Crystal record: Ta3Ru4Al (P4/mmm)

The starting structure is a calculated one from the Alexandria database (agm005983837).

We optimised the atoms and lattice with plane-wave r2SCAN in our DFT code, keeping the symmetry. We then ran the hybrid HSE06 (our DFT code) on the result. For comparison we relaxed it with PBEsol (our DFT code) and the machine-learned potential MACE-MPA-0.

Computing times, on virtual CPUs of a shared AMD EPYC server
Method | k-points | One run
r2SCAN (our DFT code) | 12×12×3 | 48 s on 1 CPU
r2SCAN (VASP) | 12×12×3 | not given
PBEsol (our DFT code) | 12×12×3 | 32 s on 1 CPU
MS-PBEl (VASP) | 12×12×3 | not given
r2SCAN+SOC (our DFT code) | 12×12×3 | 54 s on 2 CPUs
HSE06 (our DFT code) | 11×11×3 | 36 s on 6 CPUs
MACE-MPA-0 | n/a | under 1 s on 1 CPU
One run is the wall time to compute the 8-atom cell from scratch, at fixed geometry with those k-points, plus any analysis of its bands, orbitals and charges, which differs between methods.

HSE06 tends to make a metal's bands too wide and its moments too large, so a GGA is often nearer to measurement. The density of states is a broadened average over interpolated bands, and can be 20% or more from the value at the Fermi level itself.

The crystal is tetragonal (P4/mmm). Its primitive cell in JSON:
{"lattice_angstrom": [[3.0727, 0.0, 0.0], [0.0, 3.0727, 0.0], [0.0, 0.0, 12.8575]], "species": ["Al", "Ru", "Ru", "Ru", "Ru", "Ta", "Ta", "Ta"], "fractional": [[0.0, 0.0, 0.5], [0.5, 0.5, 0.1402], [0.5, 0.5, 0.8598], [0.5, 0.5, 0.3827], [0.5, 0.5, 0.6173], [0.0, 0.0, 0.0], [0.0, 0.0, 0.2616], [0.0, 0.0, 0.7384]]}

Property | r2SCAN | HSE06 | PBEsol | MACE-MPA-0
Formation energy (eV/atom) | −0.546 | n/a | −0.465 | −0.499
Volume per atom (Å³) | 15.17 | n/a | 14.96 | 15.28
Bulk modulus (GPa) | n/a | n/a | 256 | 241
Density of states at E_F (states/eV per atom) | 0.57 | 0.46 | 0.64 | n/a
Shear modulus (GPa) | n/a | n/a | 101 | 60
Debye temperature from elasticity (K) | n/a | n/a | 370 | 289

It has no band gap in r2SCAN, and the states at the Fermi level are mainly Ru d and Ta d. It has none in HSE06 either.

At 0 K, PBEsol finds no imaginary vibration at the zone centre.